Relaxed structures: Si5GeN8

In Si5GeN8, every N atom was replaced by P, As or Sb. Each began in the structure of Si5GeN8, and the atoms and the lattice relaxed within its symmetry.

Si5GeN8 (Cc), relaxed in PBEsol (VASP):
{"group": "Cc", "cell": {"a": 7.823, "b": 13.603, "c": 5.689, "beta": 90.61}, "sites": [["Ge", "4a", 0.2046, 0.2859, 0.6948], ["N", "4a", 0.1569, 0.1543, 0.736], ["N", "4a", 0.1597, 0.1575, 0.2368], ["N", "4a", 0.1833, 0.4952, 0.7358], ["N", "4a", 0.2828, 0.3303, 0.9823], ["N", "4a", 0.3585, 0.3053, 0.4607], ["N", "4a", 0.3671, 0.0231, 0.4673], ["N", "4a", 0.4912, 0.1646, 0.132], ["N", "4a", 0.4998, 0.4999, 0.49], ["Si", "4a", 0.0434, 0.1251, 0.9867], ["Si", "4a", 0.1694, 0.0828, 0.4871], ["Si", "4a", 0.2895, 0.458, 0.9938], ["Si", "4a", 0.3248, 0.2433, 0.197], ["Si", "4a", 0.4691, 0.0406, 0.1959]]}

Si5GeP8 (Cc), relaxed in PBEsol (VASP):
{"group": "Cc", "cell": {"a": 9.623, "b": 16.74, "c": 6.998, "beta": 90.62}, "sites": [["Ge", "4a", 0.295, 0.2142, 0.8052], ["P", "4a", 0.0024, 0.0001, 0.0402], ["P", "4a", 0.0051, 0.3343, 0.4288], ["P", "4a", 0.1586, 0.1695, 0.0631], ["P", "4a", 0.1636, 0.4931, 0.0589], ["P", "4a", 0.1708, 0.165, 0.5471], ["P", "4a", 0.272, 0.3487, 0.7178], ["P", "4a", 0.3482, 0.0314, 0.2189], ["P", "4a", 0.3765, 0.3108, 0.2221], ["Si", "4a", 0.0343, 0.4578, 0.3088], ["Si", "4a", 0.1712, 0.2557, 0.3051], ["Si", "4a", 0.2241, 0.0366, 0.4917], ["Si", "4a", 0.3368, 0.4073, 0.9972], ["Si", "4a", 0.4414, 0.3716, 0.4988]]}

Si5GeSb8 (Cc), relaxed in PBEsol (VASP):
{"group": "Cc", "cell": {"a": 10.835, "b": 18.953, "c": 7.738, "beta": 90.22}, "sites": [["Ge", "4a", 0.2864, 0.2163, 0.8341], ["Sb", "4a", 0.0014, 0.3341, 0.4681], ["Sb", "4a", 0.002, 0.0086, 0.8255], ["Sb", "4a", 0.1493, 0.1529, 0.5896], ["Sb", "4a", 0.1562, 0.1577, 0.0929], ["Sb", "4a", 0.1854, 0.4966, 0.0788], ["Sb", "4a", 0.263, 0.3583, 0.7205], ["Sb", "4a", 0.3527, 0.0418, 0.2211], ["Sb", "4a", 0.3782, 0.2988, 0.2207], ["Si", "4a", 0.0387, 0.4589, 0.3271], ["Si", "4a", 0.1682, 0.2476, 0.3426], ["Si", "4a", 0.2109, 0.0255, 0.4929], ["Si", "4a", 0.37, 0.4126, 0.0021], ["Si", "4a", 0.4376, 0.3748, 0.4878]]}
